Relaxed structures: Zn2SSe

One point defect at a time was put into Zn2SSe: S vacancy (site 1 of 3); Zn vacancy (site 4 of 6). The perfect cell has 48 atoms. Its lattice was held, and the atoms relaxed.

Zn2SSe (P3m1), relaxed in PBEsol:
{"group": "P3m1", "cell": {"a": 3.882, "c": 19.076}, "sites": [["S", "1a", 0, 0, 0.1256], ["S", "1c", "2/3", "1/3", 0.4586], ["S", "1c", "2/3", "1/3", 0.7921], ["Se", "1a", 0, 0, 0.6244], ["Se", "1b", "1/3", "2/3", 0.291], ["Se", "1b", "1/3", "2/3", 0.9575], ["Zn", "1a", 0, 0, 0.004], ["Zn", "1a", 0, 0, 0.4962], ["Zn", "1b", "1/3", "2/3", 0.1631], ["Zn", "1b", "1/3", "2/3", 0.8295], ["Zn", "1c", "2/3", "1/3", 0.3372], ["Zn", "1c", "2/3", "1/3", 0.6708]]}

A neutral S vacancy (site 1 of 3) in Zn2SSe (P3m1), 48-atom cell, relaxed in PBEsol:
{"group": "P3m1", "cell": {"a": 7.764, "c": 19.076}, "sites": [["S", "1a", 0, 0, 0.7913], ["S", "1c", "2/3", "1/3", 0.1317], ["S", "3d", 0.0011, 0.5006, 0.789], ["S", "3d", 0.1662, 0.3324, 0.1263], ["S", "3d", 0.5008, 0.0016, 0.4557], ["Se", "1b", "1/3", "2/3", 0.2909], ["Se", "1b", "1/3", "2/3", 0.9572], ["Se", "1c", "2/3", "1/3", 0.6221], ["Se", "3d", 0.1645, 0.329, 0.6189], ["Se", "3d", 0.3122, 0.1561, 0.2973], ["Se", "3d", 0.3361, 0.1681, 0.9575], ["Zn", "1a", 0, 0, 0.3756], ["Zn", "1a", 0, 0, 0.6702], ["Zn", "1b", "1/3", "2/3", 0.1637], ["Zn", "1b", "1/3", "2/3", 0.8291], ["Zn", "1c", "2/3", "1/3", 0.0089], ["Zn", "1c", "2/3", "1/3", 0.4941], ["Zn", "3d", 0.0016, 0.5008, 0.6668], ["Zn", "3d", 0.1646, 0.3292, 0.4898], ["Zn", "3d", 0.166, 0.332, 0.0044], ["Zn", "3d", 0.3281, 0.164, 0.1681], ["Zn", "3d", 0.3355, 0.1677, 0.8288], ["Zn", "3d", 0.5032, 0.0064, 0.333]]}

A neutral Zn vacancy (site 4 of 6) in Zn2SSe (P3m1), 48-atom cell, relaxed in PBEsol:
{"group": "P3m1", "cell": {"a": 7.764, "c": 19.076}, "sites": [["S", "1b", "1/3", "2/3", 0.1274], ["S", "1c", "2/3", "1/3", 0.458], ["S", "1c", "2/3", "1/3", 0.7925], ["S", "3d", 0.1662, 0.3323, 0.4577], ["S", "3d", 0.1666, 0.3333, 0.7923], ["S", "3d", 0.3318, 0.1659, 0.1274], ["Se", "1a", 0, 0, 0.2776], ["Se", "1a", 0, 0, 0.9586], ["Se", "1b", "1/3", "2/3", 0.6234], ["Se", "3d", 0.0026, 0.5013, 0.2906], ["Se", "3d", 0.3335, 0.1667, 0.6243], ["Se", "3d", 0.5001, 0.0003, 0.9581], ["Zn", "1a", 0, 0, 0.8307], ["Zn", "1b", "1/3", "2/3", 0.007], ["Zn", "1b", "1/3", "2/3", 0.4943], ["Zn", "1c", "2/3", "1/3", 0.3359], ["Zn", "1c", "2/3", "1/3", 0.6712], ["Zn", "3d", 0.0004, 0.5002, 0.8303], ["Zn", "3d", 0.1585, 0.317, 0.3359], ["Zn", "3d", 0.1669, 0.3338, 0.6708], ["Zn", "3d", 0.3333, 0.1667, 0.4958], ["Zn", "3d", 0.3346, 0.1673, 0.0095], ["Zn", "3d", 0.5043, 0.0087, 0.1607]]}
